Crystal record: CsScS2 (R-3m)

The starting structure is a calculated one from the Alexandria database (agm002311045).

How was it computed?
Structure relaxed by r2SCAN in the program VASP. Also run on that structure: G0W0@r2SCAN (VASP).

Computing times, on virtual CPUs of a shared Intel Xeon server
Method | k-points | One run
r2SCAN (VASP) | 8×8×8 | not given
LAK (VASP) | 8×8×8 | not given
TASK (GPAW) | 8×8×8 | 6.5 min on 2 CPUs
B3LYP (VASP) | 5×5×5 | not given
HSE06 (VASP) | 5×5×5 | not given
G0W0@r2SCAN (VASP) | 4×4×4 | not given
evGW0@r2SCAN (VASP) | 4×4×4 | not given
One run is the wall time to compute the 4-atom cell from scratch, at fixed geometry with those k-points, plus any analysis of its bands, orbitals and charges, which differs between methods.

The G0W0@r2SCAN gap is rough, as its basis and k-mesh aren't fully converged. The formation energy's elemental references include the S8 molecule. A mobility here is the drift mobility that phonons alone allow, with no impurities, defects or alloy disorder; a Hall mobility can be 0.6 to 2 times that. It is from the Boltzmann equation at the r2SCAN geometry, with bands fitted to a separate HSE06 run and spin–orbit coupling added. The phonons and couplings are PBEsol's, as the program for them takes no meta-GGA. The phonons are adjusted to match the speeds of sound and zone-centre vibrations of r2SCAN (VASP), and PBEsol's permittivity is lowered by a rule tuned to measured ones. In tests with r2SCAN the mobility was 0.7 to 1.2 times the highest measured one for the purest crystals (Si, Ge, GaAs and InP). Across 33 crystals this ratio was typically 1.3, as it was with PBEsol, and between 0.8 and 5 in four cases out of five. A change of under about 10% can be numerical.

Where are the atoms?
Trigonal, R-3m (No. 166, hexagonal axes), with a = 3.884 Å, c = 23.909 Å
S 6c (0, 0, 0.2244)
Sc 3b (0, 0, 1/2)
Cs 3a (0, 0, 0)

What does the calculation predict?
Property | r2SCAN | G0W0@r2SCAN
Band gap (eV) | 2.01 | 3.27
Formation energy (eV/atom) | −1.975 | n/a
Volume per atom (Å³) | 26.03 | n/a
Electron mobility at 300 K (mean over directions), in cm²/(V s) | 45.9 | n/a

In r2SCAN the gap is indirect; the valence edge is mainly S p; the conduction edge is mainly Sc d. The self-consistent evGW0@r2SCAN in the program VASP gives a band gap of 3.48 eV.

What is known of its stability?
At 0 K, r2SCAN finds no imaginary vibration at the zone centre.